Relaxed structures: CoCuSn4

Films of CoCuSn4 with (101) faces were cut to different thicknesses. Each has the bulk's composition, and bare surfaces. Indices refer to the conventional cell of the ordered crystal (P4/mmm). On the cubic axes of the simpler crystal in which Co and Cu aren't told apart, (101) is of the type {111}. The in-plane lattice was held at the bulk's, and all atoms relaxed.

CoCuSn4 (P4/mmm), relaxed in PBEsol:
{"group": "P4/mmm", "cell": {"a": 4.407, "c": 6.256}, "sites": [["Co", "1a", 0, 0, 0], ["Cu", "1d", 0.5, 0.5, 0.5], ["Sn", "4i", 0, 0.5, 0.2419]]}

The (101) surface of CoCuSn4 (P4/mmm), 3.6 Å film, spin-polarized, relaxed in r2SCAN:
6
Lattice="7.6766 0 0 0 4.4313 0 0 0 14.8604" pbc="T T F"
Sn 7.665 0 6.547
Sn 3.871 2.216 6.557
Co 5.132 0 7.43
Cu 1.294 2.216 7.43
Sn 2.599 0 8.314
Sn 6.393 2.216 8.303

The (101) surface of CoCuSn4 (P4/mmm), 3.6 Å film, spin-polarized, relaxed in PBEsol:
6
Lattice="7.6521 0 0 0 4.4069 0 0 0 14.8604" pbc="T T F"
Sn 3.978 2.203 6.487
Sn 7.562 0 6.724
Co 5.115 0 7.43
Cu 1.289 2.203 7.43
Sn 2.669 0 8.136
Sn 6.253 2.203 8.374

The (101) surface of CoCuSn4 (P4/mmm), 7.2 Å film, relaxed in r2SCAN:
12
Lattice="7.6766 0 0 0 4.4313 0 0 0 18.4636" pbc="T T F"
Sn 7.583 0 6.478
Sn 4.026 2.216 6.504
Cu 1.329 2.216 7.366
Co 5.215 0 7.641
Sn 2.654 0 8.219
Sn 6.428 2.216 8.286
Sn 5.064 0 10.245
Sn 1.291 2.216 10.178
Co 2.503 0 10.822
Cu 6.39 2.216 11.098
Sn 0.136 0 11.985
Sn 3.693 2.216 11.96

The (101) surface of CoCuSn4 (P4/mmm), 7.2 Å film, relaxed in PBEsol:
12
Lattice="7.6521 0 0 0 4.4069 0 0 0 18.4636" pbc="T T F"
Sn 7.557 0 6.504
Sn 4.036 2.203 6.525
Cu 1.329 2.203 7.339
Co 5.203 0 7.641
Sn 2.651 0 8.223
Sn 6.413 2.203 8.327
Sn 1.282 2.203 10.137
Sn 5.044 0 10.241
Co 2.491 0 10.823
Cu 6.365 2.203 11.125
Sn 3.658 2.203 11.939
Sn 0.138 0 11.96

The (101) surface of CoCuSn4 (P4/mmm), 10.8 Å film, relaxed in r2SCAN:
18
Lattice="7.6766 0 0 0 4.4313 0 0 0 22.0668" pbc="T T F"
Sn 7.603 0 6.441
Sn 4.032 2.216 6.515
Cu 1.34 2.216 7.389
Co 5.205 0 7.579
Sn 2.644 0 8.237
Sn 6.454 2.216 8.266
Sn 5.087 0 10.121
Sn 1.37 2.216 10.143
Co 2.587 0 11.033
Cu 6.425 2.216 11.033
Sn 0.087 0 11.945
Sn 3.804 2.216 11.924
Sn 2.531 0 13.83
Sn 6.396 2.216 13.8
Co 7.646 0 14.488
Cu 3.834 2.216 14.678
Sn 5.248 0 15.626
Sn 1.142 2.216 15.552

The (101) surface of CoCuSn4 (P4/mmm), 10.8 Å film, relaxed in PBEsol:
18
Lattice="7.6521 0 0 0 4.4069 0 0 0 22.0668" pbc="T T F"
Sn 7.582 0 6.483
Sn 4.038 2.203 6.545
Cu 1.34 2.203 7.376
Co 5.193 0 7.579
Sn 2.642 0 8.257
Sn 6.437 2.203 8.306
Sn 5.068 0 10.129
Sn 1.372 2.203 10.132
Co 2.579 0 11.033
Cu 6.405 2.203 11.033
Sn 0.089 0 11.938
Sn 3.786 2.203 11.935
Sn 2.516 0 13.81
Sn 6.372 2.203 13.76
Co 7.617 0 14.488
Cu 3.818 2.203 14.691
Sn 1.119 2.203 15.522
Sn 5.228 0 15.584

The (101) surface of CoCuSn4 (P4/mmm), 14.4 Å film, relaxed in r2SCAN:
24
Lattice="7.6766 0 0 0 4.4313 0 0 0 25.67" pbc="T T F"
Sn 7.626 0 6.43
Sn 4.072 2.216 6.527
Cu 1.352 2.216 7.353
Co 5.226 0 7.579
Sn 2.646 0 8.218
Sn 6.482 2.216 8.277
Sn 5.088 0 10.117
Sn 1.372 2.216 10.128
Co 2.562 0 10.996
Cu 6.429 2.216 11.039
Sn 3.814 2.216 11.904
Sn 0.073 0 11.969
Sn 2.556 0 13.701
Sn 6.492 2.216 13.766
Cu 3.877 2.216 14.631
Co 0.068 0 14.674
Sn 1.257 2.216 15.542
Sn 5.218 0 15.553
Sn 3.824 2.216 17.393
Sn 7.66 0 17.452
Co 5.08 0 18.09
Cu 1.277 2.216 18.317
Sn 6.234 2.216 19.143
Sn 2.68 0 19.24

The (101) surface of CoCuSn4 (P4/mmm), 14.4 Å film, relaxed in PBEsol:
24
Lattice="7.6521 0 0 0 4.4069 0 0 0 25.67" pbc="T T F"
Sn 7.59 0 6.471
Sn 4.065 2.203 6.564
Cu 1.347 2.203 7.357
Co 5.207 0 7.586
Sn 2.636 0 8.248
Sn 6.462 2.203 8.32
Sn 5.068 0 10.13
Sn 1.371 2.203 10.137
Co 2.556 0 10.992
Cu 6.412 2.203 11.046
Sn 3.802 2.203 11.913
Sn 0.078 0 11.973
Sn 2.543 0 13.697
Sn 6.471 2.203 13.757
Cu 3.861 2.203 14.624
Co 0.065 0 14.678
Sn 5.205 0 15.54
Sn 1.25 2.203 15.533
Sn 3.811 2.203 17.35
Sn 7.637 0 17.422
Co 5.066 0 18.084
Cu 1.274 2.203 18.313
Sn 6.208 2.203 19.105
Sn 2.683 0 19.199
